Relaxed structures: SrAgBi

Superlattices of SrAgBi and SrHgBi were built with (0001) interfaces. Each has n planes of Ag and then n of Hg, and n was varied. Each stands free: its atoms and lattice relaxed, so the two kinds of layer share one in-plane lattice. The two pure crystals are given unstrained, in the same structure.

SrAgBi (P63mc), relaxed in HSE06:
{"group": "P6_3mc", "cell": {"a": 4.913, "c": 8.713}, "sites": [["Ag", "2b", "1/3", "2/3", 0.236], ["Bi", "2b", "1/3", "2/3", 0.7545], ["Sr", "2a", 0, 0, 0.497]]}

Sr2AgHgBi2 (P3m1), 1 + 1 superlattice, relaxed in r2SCAN (doubtful: it relaxed to a cell whose proportions differ from the given one's by over 8%):
{"group": "P3m1", "cell": {"a": 4.929, "c": 9.025}, "sites": [["Ag", "1c", "2/3", "1/3", 0.7512], ["Bi", "1b", "1/3", "2/3", 0.7493], ["Bi", "1c", "2/3", "1/3", 0.2894], ["Hg", "1b", "1/3", "2/3", 0.1744], ["Sr", "1a", 0, 0, 0.5129], ["Sr", "1a", 0, 0, 0.9978]]}

Sr2AgHgBi2 (P3m1), 1 + 1 superlattice, relaxed in HSE06:
{"group": "P3m1", "cell": {"a": 5.043, "c": 8.613}, "sites": [["Ag", "1c", "2/3", "1/3", 0.7483], ["Bi", "1b", "1/3", "2/3", 0.7593], ["Bi", "1c", "2/3", "1/3", 0.2717], ["Hg", "1b", "1/3", "2/3", 0.1878], ["Sr", "1a", 0, 0, 0.0004], ["Sr", "1a", 0, 0, 0.5075]]}

Sr2AgHgBi2 (P3m1), 2 + 2 superlattice, relaxed in PBEsol:
{"group": "P3m1", "cell": {"a": 4.877, "c": 17.695}, "sites": [["Ag", "1b", "1/3", "2/3", 0.6135], ["Ag", "1c", "2/3", "1/3", 0.8619], ["Bi", "1b", "1/3", "2/3", 0.404], ["Bi", "1b", "1/3", "2/3", 0.8683], ["Bi", "1c", "2/3", "1/3", 0.1505], ["Bi", "1c", "2/3", "1/3", 0.6359], ["Hg", "1b", "1/3", "2/3", 0.088], ["Hg", "1c", "2/3", "1/3", 0.3434], ["Sr", "1a", 0, 0, 0.2583], ["Sr", "1a", 0, 0, 0.5106], ["Sr", "1a", 0, 0, 0.7481], ["Sr", "1a", 0, 0, 0.9925]]}

Sr2AgHgBi2 (P3m1), 2 + 2 superlattice, relaxed in r2SCAN:
{"group": "P3m1", "cell": {"a": 4.917, "c": 18.189}, "sites": [["Ag", "1b", "1/3", "2/3", 0.6316], ["Ag", "1c", "2/3", "1/3", 0.8721], ["Bi", "1b", "1/3", "2/3", 0.3969], ["Bi", "1b", "1/3", "2/3", 0.8623], ["Bi", "1c", "2/3", "1/3", 0.1547], ["Bi", "1c", "2/3", "1/3", 0.626], ["Hg", "1b", "1/3", "2/3", 0.087], ["Hg", "1c", "2/3", "1/3", 0.3393], ["Sr", "1a", 0, 0, 0.2545], ["Sr", "1a", 0, 0, 0.5092], ["Sr", "1a", 0, 0, 0.748], ["Sr", "1a", 0, 0, 0.9934]]}

Sr2AgHgBi2 (P3m1), 2 + 2 superlattice, relaxed in HSE06:
{"group": "P3m1", "cell": {"a": 4.927, "c": 18.206}, "sites": [["Ag", "1b", "1/3", "2/3", 0.631], ["Ag", "1c", "2/3", "1/3", 0.8704], ["Bi", "1b", "1/3", "2/3", 0.3961], ["Bi", "1b", "1/3", "2/3", 0.8621], ["Bi", "1c", "2/3", "1/3", 0.1576], ["Bi", "1c", "2/3", "1/3", 0.6252], ["Hg", "1b", "1/3", "2/3", 0.0894], ["Hg", "1c", "2/3", "1/3", 0.3401], ["Sr", "1a", 0, 0, 0.2542], ["Sr", "1a", 0, 0, 0.5091], ["Sr", "1a", 0, 0, 0.7473], ["Sr", "1a", 0, 0, 0.9926]]}
